Relaxed structures: Fe3O4

In Fe3O4, every O atom was replaced by C, N or S. Each began in the structure of Fe3O4, and the atoms and the lattice relaxed within its symmetry.

Fe3O4 (Fd-3m), spin-polarized, relaxed in PBEsol (GPAW):
{"group": "Fd-3m", "origin": 2, "cell": {"a": 8.307}, "sites": [["Fe", "8b", 0.125, 0.125, 0.625], ["Fe", "16c", 0, 0, 0], ["O", "32e", 0.0048, 0.0048, 0.2452]]}

Fe3S4 (Fd-3m), spin-polarized, unstable to distortion according to a learned potential, relaxed in PBEsol (GPAW):
{"group": "Fd-3m", "origin": 2, "cell": {"a": 9.292}, "sites": [["Fe", "8a", 0.125, 0.125, 0.125], ["Fe", "16d", 0, 0, 0.5], ["S", "32e", 0.005, 0.005, 0.745]]}

Fe3C4 (Fd-3m), held on the lattice of Fe3O4, spin-polarized, relaxed in PBEsol (GPAW):
{"group": "Fd-3m", "origin": 2, "cell": {"a": 8.31}, "sites": [["C", "32e", 0.0035, 0.0035, 0.2465], ["Fe", "8b", 0.125, 0.125, 0.625], ["Fe", "16c", 0, 0, 0]]}
